Relaxed structures: LaSbTe

Films of LaSbTe were cut with (001), (100) or (101) faces. Each has the bulk's composition, and bare surfaces. Indices refer to the conventional cell of the ordered crystal (P4/nmm). The in-plane lattice was held at the bulk's, and all atoms relaxed.

LaSbTe (P4/nmm), relaxed in PBEsol (Quantum ESPRESSO):
{"group": "P4/nmm", "origin": 2, "cell": {"a": 4.364, "c": 9.457}, "sites": [["La", "2c", 0.25, 0.25, 0.7233], ["Sb", "2a", 0.25, 0.75, 0], ["Te", "2c", 0.25, 0.25, 0.3717]]}

The (001) surface of LaSbTe (P4/nmm), 9.4 Å film, relaxed in PBEsol (Quantum ESPRESSO):
6
Lattice="4.3636 0 0 0 4.3636 0 0 0 20.0083" pbc="T T F"
Te 2.182 0 6.426
La 0 2.182 7.387
Sb 0 0 10.004
Sb 2.182 2.182 10.004
La 2.182 0 12.622
Te 0 2.182 13.582

The (101) surface of LaSbTe (P4/nmm), 7.9 Å film, relaxed in PBEsol (Quantum ESPRESSO):
12
Lattice="10.4152 0 0 0 4.3636 0 0 0 19.9637" pbc="T T F"
Te 3.398 2.182 6.412
Sb 9.245 2.182 6.989
La 1.656 0 7.885
La 6.041 2.182 8.085
Sb 8.68 0 8.816
Te 4.431 0 9.664
Te 1.405 2.182 10.3
Sb 7.571 2.182 11.148
La 10.21 0 11.878
La 4.18 2.182 12.078
Sb 7.006 0 12.974
Te 2.437 0 13.552
